Computed properties of AlB7P8 (Imm2)

AlB7P8 was derived from AlB7N8 (Imm2; itself made from BN by substitution) by replacing N by P.

We optimised the atoms and lattice with plane-wave PBE+D3(BJ) in VASP, keeping the symmetry. For comparison we relaxed it with the machine-learned potential PET-MAD-S 1.6+D3(BJ).

Computing times, on virtual CPUs of a shared server
Method | k-points | One run
PBE+D3(BJ) (VASP) | 7×7×7 | 2.6 min on 4 CPUs
r2SCAN+rVV10 (VASP) | 7×7×7 | 8.3 min on 4 CPUs
PET-MAD-S 1.6+D3(BJ) | n/a | under 1 s on 1 CPU
One run is the wall time to compute the 16-atom cell from scratch, at fixed geometry with those k-points, plus any analysis of its bands, orbitals and charges, which differs between methods.

A machine-learned potential finds that this structure, once disturbed, distorts and gains at least 185 meV per atom. The formation energy's elemental references include orthorhombic P. In PBE+D3(BJ), the conduction edge lies off the points of symmetry and was only roughly located, which at times puts the electron mass 10% or more off.

{"space_group": "Imm2 (No. 44)", "abc_angstrom": [3.273, 27.706, 5.764], "angles": [90, 90, 90], "sites": [["B", "2a", 0, 0, 0.008], ["B", "4d", 0, 0.1238, 0.3255], ["B", "4d", 0, 0.3766, 0.3261], ["B", "4d", 0, 0.25, 0.001], ["P", "2a", 0, 0, 0.3086], ["P", "4d", 0, 0.3755, 0.6583], ["P", "2b", 0, 0.5, 0.3857], ["P", "4d", 0, 0.1238, 0.6583], ["P", "4d", 0, 0.2501, 0.3334], ["Al", "2b", 0, 0.5, 0.0261]]}

Property | PBE+D3(BJ) | PET-MAD-S 1.6+D3(BJ)
Band gap (eV) | 0.50 | n/a
Formation energy (eV/atom) | 0.186 | 0.105
Volume per atom (Å³) | 16.33 | 17.71
Harmonic-mean electron mass (m_e) | 0.362 | n/a

In PBE+D3(BJ) the gap is indirect; the valence edge is mainly P p; the conduction edge is mainly B p. The tight-binding model GFN1-xTB has no result, as it relaxes the crystal to another structure.

At 0 K, PET-MAD-S 1.6+D3(BJ) finds it unstable, with imaginary vibration at the zone centre (down to 236i cm⁻¹). In PBE+D3(BJ) it is unstable against its elements.